Orthorhombic ThTlAuSeS2 from first principles

This crystal was built from ThTlCuSe3 (Cmcm) by replacing Cu by Au, then replacing 66.7% of the Se by S in an ordered pattern.

Method
PBEsol: plane-wave DFT (VASP), gave the structure
HSE06: hybrid DFT (VASP), at the PBEsol geometry
PET-OMat-S: machine-learned potential, relaxed for itself

Computing times, on virtual CPUs of a shared Intel Xeon server
Method | k-points | One run
PBEsol (VASP) | 6×6×2 | 3.7 min on 2 CPUs
r2SCAN (VASP) | 6×6×2 | 9.3 min on 2 CPUs
TM (VASP) | 6×6×2 | 10 min on 2 CPUs
PBE0 (VASP) | 3×3×1 | 4 min on 6 CPUs
HSE06 (VASP) | 3×3×1 | 4.1 min on 6 CPUs
PET-OMat-S | n/a | under 1 s on 1 CPU
One run is the wall time to compute the 12-atom cell from scratch, at fixed geometry with those k-points, plus any analysis of its bands, orbitals and charges, which differs between methods.

Spin-orbit coupling is left out of the properties listed below, though the crystal holds Th and Tl. The formation energy's elemental references include the S8 molecule. Optical values are for the mean permittivity over polarisations, from direct transitions, broadened by 0.1 eV or more, and lack excitons, local fields and phonons. They have a k-mesh of their own (8×8×4), which can leave them a few per cent off. For HSE06 they come from the transitions of PBEsol, all moved by the difference between the direct gaps, which can jump by a few tenths of an eV where that gap changes its k-point or its bands. The onset of absorption is not the band gap. In tests on known crystals, it was typically 23% too low in PBEsol and 8% too low in r2SCAN, but 9% too high with the hybrid HSE06.

Structure
The crystal is orthorhombic (Cmcm). Its primitive cell in fractional coordinates:
a, b, c = 7.267, 7.267, 10.726 Å; α, β, γ = 90°, 90°, 147.05°
Au 0.4584 0.5416 0.25
Au 0.5416 0.4584 0.75
Se 0.0827 0.9173 0.25
Se 0.9173 0.0827 0.75
S 0.6287 0.3713 0.5514
S 0.3713 0.6287 0.4486
S 0.3713 0.6287 0.0514
S 0.6287 0.3713 0.9486
Tl 0.7614 0.2386 0.25
Tl 0.2386 0.7614 0.75
Th 0 0 0
Th 0 0 0.5

Properties
Method | Band gap (eV) | Formation energy (eV/atom) | Volume per atom (Å³) | Onset of strong absorption (10 per μm), in eV
PBEsol | 1.47 | −1.063 | 25.67 | 2.13
HSE06 | 2.14 | n/a | n/a | 2.92
PET-OMat-S | n/a | −1.097 | 28.21 | n/a

In PBEsol the gap is indirect. PBE0 typically makes a semiconductor's gap 0.5 eV too wide. The hybrid PBE0 in the program VASP disagrees on the band gap, giving 2.73 eV.

Stability
At 0 K, PET-OMat-S finds no imaginary vibration in a supercell of 48 atoms.